Relaxed structures: MgLa2Cu3Zn4

One point defect at a time was put into MgLa2Cu3Zn4: Cu-on-Mg antisite; Cu-on-Zn antisite (site 1 of 3). The perfect cell has 40 atoms. Its lattice was held, and the atoms relaxed.

A neutral Cu-on-Mg antisite in MgLa2Cu3Zn4 (P-4m2), 40-atom cell, relaxed in r2SCAN:
{"group": "I-4m2", "cell": {"a": 8.365, "c": 21.948}, "sites": [["Cu", "2a", 0, 0, 0], ["Cu", "8g", 0.2491, 0.2491, 0.5], ["Cu", "8i", 0, 0.2491, 0.3128], ["Cu", "8i", 0, 0.2494, 0.815], ["La", "8i", 0, 0.2486, 0.1317], ["La", "8i", 0, 0.2546, 0.6324], ["Mg", "2b", 0, 0, 0.5], ["Mg", "4f", 0, 0.5, 0.5002], ["Zn", "2c", 0, 0.5, 0.25], ["Zn", "2d", 0, 0.5, 0.75], ["Zn", "4e", 0, 0, 0.2495], ["Zn", "8h", 0.2491, 0.2509, 0.75], ["Zn", "8i", 0, 0.2331, 0.9327], ["Zn", "8i", 0, 0.249, 0.4263]]}

A neutral Cu-on-Mg antisite in MgLa2Cu3Zn4 (P-4m2), 40-atom cell, relaxed in PBEsol:
{"group": "I-4m2", "cell": {"a": 8.16, "c": 22.351}, "sites": [["Cu", "2a", 0, 0, 0], ["Cu", "8g", 0.2477, 0.2477, 0], ["Cu", "8i", 0, 0.2485, 0.3147], ["Cu", "8i", 0, 0.2492, 0.8165], ["La", "8i", 0, 0.2506, 0.133], ["La", "8i", 0, 0.2543, 0.6326], ["Mg", "2b", 0, 0, 0.5], ["Mg", "4f", 0, 0.5, 0.5008], ["Zn", "2c", 0, 0.5, 0.25], ["Zn", "2d", 0, 0.5, 0.75], ["Zn", "4e", 0, 0, 0.2497], ["Zn", "8h", 0.2487, 0.2513, 0.75], ["Zn", "8i", 0, 0.2317, 0.9306], ["Zn", "8i", 0, 0.2491, 0.426]]}

A neutral Cu-on-Zn antisite (site 1 of 3) in MgLa2Cu3Zn4 (P-4m2), 40-atom cell, relaxed in r2SCAN:
{"group": "I-4m2", "cell": {"a": 8.365, "c": 21.948}, "sites": [["Cu", "2a", 0, 0, 0], ["Cu", "2b", 0, 0, 0.5], ["Cu", "2c", 0, 0.5, 0.25], ["Cu", "4f", 0, 0.5, 0.5001], ["Cu", "8i", 0, 0.2499, 0.6875], ["Cu", "8i", 0, 0.2503, 0.1878], ["La", "8i", 0, 0.2501, 0.8663], ["La", "8i", 0, 0.2531, 0.365], ["Mg", "8g", 0.2492, 0.2492, 0.5], ["Zn", "2d", 0, 0.5, 0.75], ["Zn", "4e", 0, 0, 0.2502], ["Zn", "8h", 0.2487, 0.2513, 0.25], ["Zn", "8i", 0, 0.2474, 0.5741], ["Zn", "8i", 0, 0.2492, 0.0735]]}

A neutral Cu-on-Zn antisite (site 1 of 3) in MgLa2Cu3Zn4 (P-4m2), 40-atom cell, relaxed in PBEsol:
{"group": "I-4m2", "cell": {"a": 8.16, "c": 22.351}, "sites": [["Cu", "2a", 0, 0, 0], ["Cu", "2b", 0, 0, 0.5], ["Cu", "2c", 0, 0.5, 0.25], ["Cu", "4f", 0, 0.5, 0.5005], ["Cu", "8i", 0, 0.2499, 0.686], ["Cu", "8i", 0, 0.2505, 0.1857], ["La", "8i", 0, 0.2502, 0.8655], ["La", "8i", 0, 0.2524, 0.3641], ["Mg", "8g", 0.2491, 0.2491, 0.5], ["Zn", "2d", 0, 0.5, 0.75], ["Zn", "4e", 0, 0, 0.2498], ["Zn", "8h", 0.2476, 0.2524, 0.25], ["Zn", "8i", 0, 0.2472, 0.5749], ["Zn", "8i", 0, 0.2499, 0.0741]]}
